Relaxed structures: CrNb3N4

In CrNb3N4, every Nb atom was replaced by Zr, Ta or W. Each began in the structure of CrNb3N4, and the atoms and the lattice relaxed within its symmetry.

CrNb3N4 (R-3m), spin-polarized, unstable to distortion according to a learned potential, relaxed in PBE (VASP):
{"group": "R-3m", "cell": {"a": 3.084, "c": 30.047}, "sites": [["Cr", "3b", 0, 0, 0.5], ["N", "6c", 0, 0, 0.1295], ["N", "6c", 0, 0, 0.3763], ["Nb", "3a", 0, 0, 0], ["Nb", "6c", 0, 0, 0.2478]]}

CrZr3N4 (R-3m), spin-polarized, relaxed in PBE (VASP):
{"group": "R-3m", "cell": {"a": 3.208, "c": 30.302}, "sites": [["Cr", "3b", 0, 0, 0.5], ["N", "6c", 0, 0, 0.1312], ["N", "6c", 0, 0, 0.3785], ["Zr", "3a", 0, 0, 0], ["Zr", "6c", 0, 0, 0.2447]]}

CrZr3N4 (R-3m), held on the lattice of CrNb3N4, spin-polarized, relaxed in PBE (VASP):
{"group": "R-3m", "cell": {"a": 3.084, "c": 30.048}, "sites": [["Cr", "3b", 0, 0, 0.5], ["N", "6c", 0, 0, 0.1321], ["N", "6c", 0, 0, 0.3785], ["Zr", "3a", 0, 0, 0], ["Zr", "6c", 0, 0, 0.2445]]}
